Relaxed structures: WN

One point defect at a time was put into WN: N vacancy; W vacancy. The perfect cell has 36 atoms. Its lattice was held, and the atoms relaxed.

A neutral N vacancy in WN (P63mc), 36-atom cell, relaxed in PBEsol (Quantum ESPRESSO):
{"group": "R3m", "cell": {"a": 8.662, "c": 19.227}, "sites": [["N", "3a", 0, 0, 0.2308], ["N", "3a", 0, 0, 0.5667], ["N", "9b", 0.2074, 0.1037, 0.0641], ["N", "9b", 0.2209, 0.1105, 0.7366], ["N", "9b", 0.2218, 0.4437, 0.0656], ["N", "18c", 0.0053, 0.3347, 0.2328], ["W", "3a", 0, 0, 0.3356], ["W", "3a", 0, 0, 0.6724], ["W", "3a", 0, 0, 0.993], ["W", "9b", 0.2182, 0.1091, 0.8421], ["W", "9b", 0.2208, 0.1104, 0.5027], ["W", "9b", 0.2218, 0.4437, 0.8343], ["W", "18c", 0.0003, 0.3344, 0.3365]]}
